Relaxed structures: Y2Ge2Te5

In Y2Ge2Te5, one Ge atom in 8 was replaced by Al or Sn. All runs used one cell of 36 atoms, in which the atoms and the lattice relaxed.

Al substituting for Ge in Y2Ge2Te5 (P-3m1), 1 in 8, spin-polarized, relaxed in rVV10:
{"group": "P3m1", "cell": {"a": 8.707, "c": 17.573}, "sites": [["Al", "1a", 0, 0, 0.9], ["Ge", "1c", "2/3", "1/3", 0.0909], ["Ge", "3d", 0.1678, 0.3357, 0.0994], ["Ge", "3d", 0.5012, 0.0024, 0.9025], ["Te", "1a", 0, 0, 0.1991], ["Te", "1a", 0, 0, 0.5906], ["Te", "1b", "1/3", "2/3", 0.0003], ["Te", "1c", "2/3", "1/3", 0.4086], ["Te", "1c", "2/3", "1/3", 0.8011], ["Te", "3d", 0.0035, 0.5017, 0.593], ["Te", "3d", 0.1625, 0.325, 0.8023], ["Te", "3d", 0.1673, 0.3346, 0.4079], ["Te", "3d", 0.3291, 0.1645, 0.9989], ["Te", "3d", 0.5009, 0.0018, 0.1987], ["Y", "1b", "1/3", "2/3", 0.314], ["Y", "1b", "1/3", "2/3", 0.6879], ["Y", "3d", 0.3325, 0.1662, 0.6837], ["Y", "3d", 0.3332, 0.1666, 0.3161]]}

Sn substituting for Ge in Y2Ge2Te5 (P-3m1), 1 in 8, relaxed in rVV10:
{"group": "P3m1", "cell": {"a": 8.762, "c": 17.62}, "sites": [["Ge", "1c", "2/3", "1/3", 0.0988], ["Ge", "3d", 0.1683, 0.3366, 0.1002], ["Ge", "3d", 0.5008, 0.0016, 0.9031], ["Sn", "1a", 0, 0, 0.8992], ["Te", "1a", 0, 0, 0.1983], ["Te", "1a", 0, 0, 0.5933], ["Te", "1b", "1/3", "2/3", 0.0002], ["Te", "1c", "2/3", "1/3", 0.4064], ["Te", "1c", "2/3", "1/3", 0.8016], ["Te", "3d", 0.0026, 0.5013, 0.1998], ["Te", "3d", 0.1661, 0.3322, 0.4073], ["Te", "3d", 0.1718, 0.3435, 0.798], ["Te", "3d", 0.3426, 0.1713, 0.0031], ["Te", "3d", 0.5022, 0.0043, 0.591], ["Y", "1b", "1/3", "2/3", 0.3166], ["Y", "1b", "1/3", "2/3", 0.6788], ["Y", "3d", 0.3327, 0.1663, 0.3156], ["Y", "3d", 0.3341, 0.167, 0.6841]]}
